Relaxed structures: MoNbN2

Shear strain was applied to MoNbN2 between [0001] and [11-20]. The strain is the decrease of the right angle between them, in hundredths of a radian. Only the atoms relaxed in the strained cells.

MoNbN2 (P-6m2), +1.12% shear strain between [0001] and [11-20], relaxed in PBEsol (VASP):
{"group": "C2", "cell": {"a": 2.933, "b": 5.079, "c": 5.445, "beta": 90.64}, "sites": [["Mo", "2b", 0, 0.6667, 0.5], ["N", "4c", 0.0028, 0, 0.2546], ["Nb", "2a", 0, 0.3333, 0]]}

MoNbN2 (P-6m2), +2.25% shear strain between [0001] and [11-20], relaxed in PBEsol (VASP):
{"group": "C2", "cell": {"a": 2.933, "b": 5.079, "c": 5.446, "beta": 91.29}, "sites": [["Mo", "2b", 0, 0.6671, 0.5], ["N", "4c", 0.007, 0.9998, 0.2545], ["Nb", "2a", 0, 0.3332, 0]]}

MoNbN2 (P-6m2), +3.38% shear strain between [0001] and [11-20], relaxed in PBEsol (VASP):
{"group": "C2", "cell": {"a": 2.933, "b": 5.079, "c": 5.446, "beta": 91.94}, "sites": [["Mo", "2b", 0, 0.6676, 0.5], ["N", "4c", 0.01, 0.9996, 0.2543], ["Nb", "2a", 0, 0.3331, 0]]}
